Relaxed structures: VAsCl

A uniaxial stress strained VAsCl along [001]. Positive strain is tensile. Indices refer to the conventional cell of the ordered crystal (Amm2). On the hexagonal axes of the simpler crystal in which Cl and As aren't told apart, [001] is of the type <10-10>. The atoms and the rest of the lattice relaxed, so that the only stress is the imposed one.

VAsCl (Amm2), -0.8% uniaxial strain along [001], spin-polarized, relaxed in PBE+D3(BJ):
{"group": "Amm2", "cell": {"a": 13.248, "b": 3.117, "c": 5.107}, "sites": [["As", "4c", 0.1422, 0, 0.6726], ["Cl", "4c", 0.3782, 0, 0.3289], ["V", "2a", 0, 0, 0.3283], ["V", "2b", 0.5, 0, 0.6687]]}

VAsCl (Amm2), -1.6% uniaxial strain along [001], spin-polarized, relaxed in PBE+D3(BJ):
{"group": "Amm2", "cell": {"a": 13.269, "b": 3.136, "c": 5.066}, "sites": [["As", "4c", 0.1421, 0, 0.6756], ["Cl", "4c", 0.3784, 0, 0.3265], ["V", "2a", 0, 0, 0.328], ["V", "2b", 0.5, 0, 0.6678]]}

VAsCl (Amm2), -2.4% uniaxial strain along [001], spin-polarized, relaxed in PBE+D3(BJ):
{"group": "Amm2", "cell": {"a": 13.282, "b": 3.157, "c": 5.025}, "sites": [["As", "4c", 0.142, 0, 0.6815], ["Cl", "4c", 0.3785, 0, 0.3217], ["V", "2a", 0, 0, 0.3292], ["V", "2b", 0.5, 0, 0.6645]]}

VAsCl (Amm2), -2.4% uniaxial strain along [001], other dimensions held, spin-polarized, relaxed in PBE+D3(BJ):
{"group": "Amm2", "cell": {"a": 13.231, "b": 3.1, "c": 5.025}, "sites": [["As", "4c", 0.143, 0, 0.3248], ["Cl", "4c", 0.3774, 0, 0.6732], ["V", "2a", 0, 0, 0.6715], ["V", "2b", 0.5, 0, 0.3324]]}
